Relaxed structures: WMoC

In WMoC, every C atom was replaced by B or Ge. Each began in the structure of WMoC, and the atoms and the lattice relaxed within its symmetry.

WMoC (P3m1), relaxed in LDA (GPAW):
{"group": "P3m1", "cell": {"a": 3.011, "c": 4.6}, "sites": [["C", "1a", 0, 0, 0.4999], ["Mo", "1c", "2/3", "1/3", 0.7527], ["W", "1b", "1/3", "2/3", 0.2474]]}

WMoC (P3m1), relaxed in r2SCAN (our DFT code):
{"group": "P3m1", "cell": {"a": 3.05, "c": 4.649}, "sites": [["C", "1a", 0, 0, 0.4991], ["Mo", "1c", "2/3", "1/3", 0.7531], ["W", "1b", "1/3", "2/3", 0.2478]]}

WMoB (P3m1), relaxed in LDA (GPAW):
{"group": "P3m1", "cell": {"a": 3.038, "c": 4.662}, "sites": [["B", "1a", 0, 0, 0.5014], ["Mo", "1c", "2/3", "1/3", 0.7627], ["W", "1b", "1/3", "2/3", 0.2359]]}

WMoB (P3m1), relaxed in r2SCAN (our DFT code):
{"group": "P3m1", "cell": {"a": 3.077, "c": 4.705}, "sites": [["B", "1a", 0, 0, 0.5013], ["Mo", "1c", "2/3", "1/3", 0.7622], ["W", "1b", "1/3", "2/3", 0.2365]]}

WMoGe (P3m1), unstable to distortion according to a learned potential, relaxed in LDA (GPAW):
{"group": "P3m1", "cell": {"a": 2.882, "c": 6.29}, "sites": [["Ge", "1a", 0, 0, 0.5017], ["Mo", "1c", "2/3", "1/3", 0.8297], ["W", "1b", "1/3", "2/3", 0.1686]]}

WMoGe (P3m1), unstable to distortion according to a learned potential, relaxed in r2SCAN (our DFT code):
{"group": "P3m1", "cell": {"a": 2.913, "c": 6.38}, "sites": [["Ge", "1a", 0, 0, 0.5011], ["Mo", "1c", "2/3", "1/3", 0.8287], ["W", "1b", "1/3", "2/3", 0.1702]]}

WMoB (P3m1), held on the lattice of WMoC, relaxed in PBEsol (our DFT code):
{"group": "P3m1", "cell": {"a": 3.031, "c": 4.636}, "sites": [["B", "1a", 0, 0, 0.5019], ["Mo", "1c", "2/3", "1/3", 0.764], ["W", "1b", "1/3", "2/3", 0.2341]]}

WMoB (P3m1), held on the lattice of WMoC, relaxed in LDA (GPAW):
{"group": "P3m1", "cell": {"a": 3.011, "c": 4.6}, "sites": [["B", "1a", 0, 0, 0.5017], ["Mo", "1c", "2/3", "1/3", 0.764], ["W", "1b", "1/3", "2/3", 0.2343]]}

WMoB (P3m1), held on the lattice of WMoC, relaxed in r2SCAN (our DFT code):
{"group": "P3m1", "cell": {"a": 3.05, "c": 4.649}, "sites": [["B", "1a", 0, 0, 0.5015], ["Mo", "1c", "2/3", "1/3", 0.7634], ["W", "1b", "1/3", "2/3", 0.2352]]}
